Crystal record: Ba2PdPtH8 (C2/m)

This crystal was built from CaPtH4 (Immm) by replacing 50% of the Pt by Pd in an ordered pattern, then replacing Ca by Ba.

r2SCAN: meta-GGA DFT (our DFT code), gave the structure
HSE06: hybrid DFT (our DFT code), relaxed for itself
PBEsol: plane-wave DFT (our DFT code), relaxed for itself
HSE12+SOC: hybrid DFT (our DFT code), relaxed for itself

Computing times, on virtual CPUs of a shared AMD EPYC server
Method | k-points | One run
r2SCAN (our DFT code) | 7×7×7 | 2.7 min on 1 CPU
r2SCAN (VASP) | 7×7×7 | not given
PBEsol (our DFT code) | 7×7×7 | 83 s on 1 CPU
SCAN+rVV10 (VASP) | 7×7×7 | not given
r2SCAN+SOC (our DFT code) | 7×7×7 | 1.7 min on 2 CPUs
HSE06 (our DFT code) | 7×7×7 | 61 s on 6 CPUs
HSE12+SOC (our DFT code) | 7×7×7 | 5 min on 16 CPUs
One run is the wall time to compute the 12-atom cell from scratch, at fixed geometry with those k-points, plus any analysis of its bands, orbitals and charges, which differs between methods.

HSE12 is a refit of the screened hybrid HSE06, with more exact exchange.

Property | r2SCAN | HSE06 | PBEsol | HSE12+SOC
Band gap (eV) | 2.45 | 2.97 | 1.73 | 3.12
Formation energy (eV/atom) | −0.568 | −0.580 | −0.517 | n/a
Volume per atom (Å³) | 14.29 | 14.38 | 13.58 | 14.33
Bulk modulus (GPa) | n/a | n/a | 36 | n/a
Harmonic-mean electron mass (m_e) | 0.368 | 0.364 | 0.327 | 0.362
Harmonic-mean hole mass (m_e) | 0.68 | 0.59 | 0.54 | 0.65
Shear modulus (GPa) | n/a | n/a | 14 | n/a
Debye temperature from elasticity (K) | n/a | n/a | 213 | n/a

In r2SCAN the gap is indirect. BLYP in the program VASP disagrees on the volume per atom, giving 15.49 Å³.

At 0 K, PBEsol finds no imaginary vibration at the zone centre.

The crystal is monoclinic (C2/m). Its primitive cell in fractional coordinates:
a, b, c = 5.039, 5.039, 8.154 Å; α, β, γ = 78.62°, 96.83°, 60.79°
H 0.4055 0.1159 0.8272
H 0.9036 0.115 0.3263
H 0.5964 0.885 0.1737
H 0.0945 0.8841 0.6728
H 0.4412 0.5774 0.3263
H 0.9431 0.5784 0.8272
H 0.5569 0.4216 0.6728
H 0.0588 0.4226 0.1737
Ba 0.0002 0.0007 0.9995
Ba 0.4998 0.9993 0.5005
Pd 0.25 0.5 0.75
Pt 0.75 0.5 0.25